Relaxed structures: Mo4Se3Te5

In Mo4Se3Te5, one Se atom in 6 (site 3 of 3) was replaced by Sb, I or Bi. All runs used one cell of 24 atoms, in which the atoms and the lattice relaxed.

Mo4Se3Te5 (Pm), relaxed in r2SCAN+rVV10 (VASP):
{"group": "Pm", "cell": {"a": 5.97, "b": 3.453, "c": 14.003, "beta": 90.81}, "sites": [["Mo", "1a", 0.1717, 0, 0.7549], ["Mo", "1a", 0.8231, 0, 0.2488], ["Mo", "1b", 0.3231, 0.5, 0.2486], ["Mo", "1b", 0.6826, 0.5, 0.7537], ["Se", "1a", 0.1597, 0, 0.3621], ["Se", "1a", 0.846, 0, 0.8688], ["Se", "1b", 0.6524, 0.5, 0.1354], ["Te", "1a", 0.1514, 0, 0.116], ["Te", "1a", 0.84, 0, 0.6209], ["Te", "1b", 0.3389, 0.5, 0.6249], ["Te", "1b", 0.3504, 0.5, 0.8846], ["Te", "1b", 0.6609, 0.5, 0.3812]]}

Mo4Se3Te5 (Pm), relaxed in rev-vdW-DF2 (VASP):
{"group": "Pm", "cell": {"a": 5.953, "b": 3.445, "c": 13.875, "beta": 90.84}, "sites": [["Mo", "1a", 0.323, 0, 0.2488], ["Mo", "1a", 0.6824, 0, 0.7537], ["Mo", "1b", 0.1719, 0.5, 0.7549], ["Mo", "1b", 0.8231, 0.5, 0.2488], ["Se", "1a", 0.6523, 0, 0.1329], ["Se", "1b", 0.1599, 0.5, 0.3648], ["Se", "1b", 0.846, 0.5, 0.8712], ["Te", "1a", 0.3385, 0, 0.6222], ["Te", "1a", 0.3507, 0, 0.887], ["Te", "1a", 0.6611, 0, 0.3835], ["Te", "1b", 0.1512, 0.5, 0.1137], ["Te", "1b", 0.8399, 0.5, 0.6185]]}

Sb substituting for Se (site 3 of 3) in Mo4Se3Te5 (Pm), 1 in 6, relaxed in r2SCAN+rVV10 (VASP):
24
Lattice="-5.9903 3.4841 -0.0342 5.9903 3.4841 0.0342 -0.0794 -3.4841 -13.8699" pbc="T T T"
Te -1.009 -1.739 -12.265
Sb -4.015 0 -12.275
Te -1.009 1.739 -12.265
Se 1.984 0 -12.006
Mo 0.986 -1.689 -10.406
Mo -1.99 0 -10.421
Mo 3.953 0 -10.413
Mo 0.986 1.689 -10.406
Se 4.963 1.729 -8.809
Se -1.027 1.755 -8.843
Te 1.964 3.484 -8.615
Te 1.987 0 -8.527
Te -5.045 1.742 -5.276
Te -2.047 0 -5.206
Te 0.946 1.743 -5.242
Te -2.042 3.484 -5.2
Mo -1.028 1.738 -3.382
Mo -4.089 3.484 -3.414
Mo 1.898 3.484 -3.38
Mo -1.028 5.23 -3.382
Se 0.939 1.74 -1.786
Se 0.939 5.228 -1.786
Te -2.078 3.484 -1.589
Te 3.909 3.484 -1.547

Sb substituting for Se (site 3 of 3) in Mo4Se3Te5 (Pm), 1 in 6, relaxed in rev-vdW-DF2 (VASP):
24
Lattice="-5.9585 3.4581 -0.0174 5.9585 3.4581 0.0174 -0.0403 -3.4581 -13.8304" pbc="T T T"
Sb -3.991 0 -12.31
Te -0.987 -1.724 -12.25
Te -0.987 1.724 -12.25
Se 1.99 0 -11.974
Mo 0.991 -1.713 -10.363
Mo -1.979 0 -10.376
Mo 3.967 0 -10.372
Mo 0.991 1.713 -10.363
Se -1.004 1.731 -8.768
Se 4.955 1.727 -8.751
Te 1.981 0 -8.487
Te 1.98 3.458 -8.529
Te -5 1.73 -5.283
Te 0.959 1.728 -5.266
Te -2.016 0 -5.228
Te -2.011 3.458 -5.221
Mo -1 1.723 -3.382
Mo -4.04 3.458 -3.4
Mo 1.915 3.458 -3.387
Mo -1 5.193 -3.382
Se 0.96 1.727 -1.763
Se 0.96 5.189 -1.763
Te -2.031 3.458 -1.563
Te 3.914 3.458 -1.534

I substituting for Se (site 3 of 3) in Mo4Se3Te5 (Pm), 1 in 6, relaxed in r2SCAN+rVV10 (VASP):
24
Lattice="-6.0155 3.4717 -0.0045 6.0155 3.4717 0.0045 -0.0146 -3.4717 -13.9751" pbc="T T T"
Te -0.988 -1.751 -12.355
Te -0.988 1.751 -12.355
I -3.991 0 -12.287
Se 2.038 0 -12.052
Mo 0.97 -1.669 -10.469
Mo -1.895 0 -10.481
Mo 4.041 0 -10.463
Mo 0.97 1.669 -10.469
Se -0.989 1.737 -8.863
Se 5.027 1.735 -8.859
Te 2.028 3.472 -8.7
Te 2.026 0 -8.608
Te -5.047 1.736 -5.302
Te 0.969 1.735 -5.298
Te -2.038 0 -5.245
Te -2.033 3.472 -5.237
Mo -0.996 1.729 -3.431
Mo -4.083 3.472 -3.443
Mo 1.933 3.472 -3.441
Mo -0.996 5.214 -3.431
Se 0.975 1.736 -1.832
Se 0.975 5.208 -1.832
Te -2.042 3.472 -1.634
Te 3.959 3.472 -1.615

I substituting for Se (site 3 of 3) in Mo4Se3Te5 (Pm), 1 in 6, relaxed in rev-vdW-DF2 (VASP):
24
Lattice="-5.9869 3.4585 -0.0119 5.9869 3.4585 0.0119 -0.0318 -3.4585 -13.8582" pbc="T T T"
Te -0.992 -1.74 -12.286
Te -0.992 1.74 -12.286
I -3.989 0 -12.223
Se 2.021 0 -11.998
Mo 0.964 -1.662 -10.381
Mo -1.914 0 -10.39
Mo 4.004 0 -10.37
Mo 0.964 1.662 -10.381
Se -0.995 1.729 -8.758
Se 4.991 1.73 -8.746
Te 1.998 3.458 -8.582
Te 2.003 0 -8.494
Te -5.027 1.73 -5.3
Te 0.96 1.729 -5.288
Te -2.031 0 -5.242
Te -2.025 3.458 -5.231
Mo -0.998 1.72 -3.403
Mo -4.069 3.458 -3.419
Mo 1.92 3.458 -3.409
Mo -0.998 5.197 -3.403
Se 0.964 1.729 -1.78
Se 0.964 5.188 -1.78
Te -2.038 3.458 -1.59
Te 3.932 3.458 -1.561

Bi substituting for Se (site 3 of 3) in Mo4Se3Te5 (Pm), 1 in 6, relaxed in r2SCAN+rVV10 (VASP):
24
Lattice="-5.9875 3.468 -0.0051 5.9875 3.468 0.0051 -0.0127 -3.468 -14.0146" pbc="T T T"
Bi -4.008 0 -12.516
Te -0.991 -1.735 -12.343
Te -0.991 1.735 -12.343
Se 2.006 0 -12.054
Mo 0.994 -1.717 -10.466
Mo -1.973 0 -10.481
Mo 3.998 0 -10.484
Mo 0.994 1.717 -10.466
Se -0.998 1.733 -8.893
Se 4.989 1.735 -8.888
Te 2.004 3.468 -8.672
Te 1.999 0 -8.618
Te -2.01 0 -5.268
Te -5.005 1.736 -5.32
Te 0.982 1.732 -5.315
Te -2.005 3.468 -5.26
Mo -4.039 3.468 -3.459
Mo 1.946 3.468 -3.459
Mo -0.982 1.727 -3.447
Mo -0.982 5.209 -3.447
Se 0.988 1.734 -1.854
Se 0.988 5.202 -1.854
Te -2.011 3.468 -1.644
Te 3.957 3.468 -1.625

Bi substituting for Se (site 3 of 3) in Mo4Se3Te5 (Pm), 1 in 6, relaxed in rev-vdW-DF2 (VASP):
24
Lattice="-5.9654 3.4633 -0.0087 5.9654 3.4633 0.0087 -0.0211 -3.4633 -13.8721" pbc="T T T"
Bi -4.003 0 -12.439
Te -0.995 -1.73 -12.251
Te -0.995 1.73 -12.251
Se 1.992 0 -11.983
Mo 0.993 -1.711 -10.367
Mo -1.981 0 -10.376
Mo 3.967 0 -10.384
Mo 0.993 1.711 -10.367
Se -1.002 1.73 -8.778
Se 4.963 1.734 -8.769
Te 1.985 0 -8.497
Te 1.983 3.463 -8.55
Te -2.002 0 -5.25
Te -4.988 1.733 -5.297
Te 0.978 1.73 -5.289
Te -1.996 3.463 -5.239
Mo -0.982 1.723 -3.405
Mo -4.024 3.463 -3.418
Mo 1.939 3.463 -3.414
Mo -0.982 5.204 -3.405
Se 0.983 1.732 -1.792
Se 0.983 5.195 -1.792
Te -2.004 3.463 -1.59
Te 3.94 3.463 -1.561
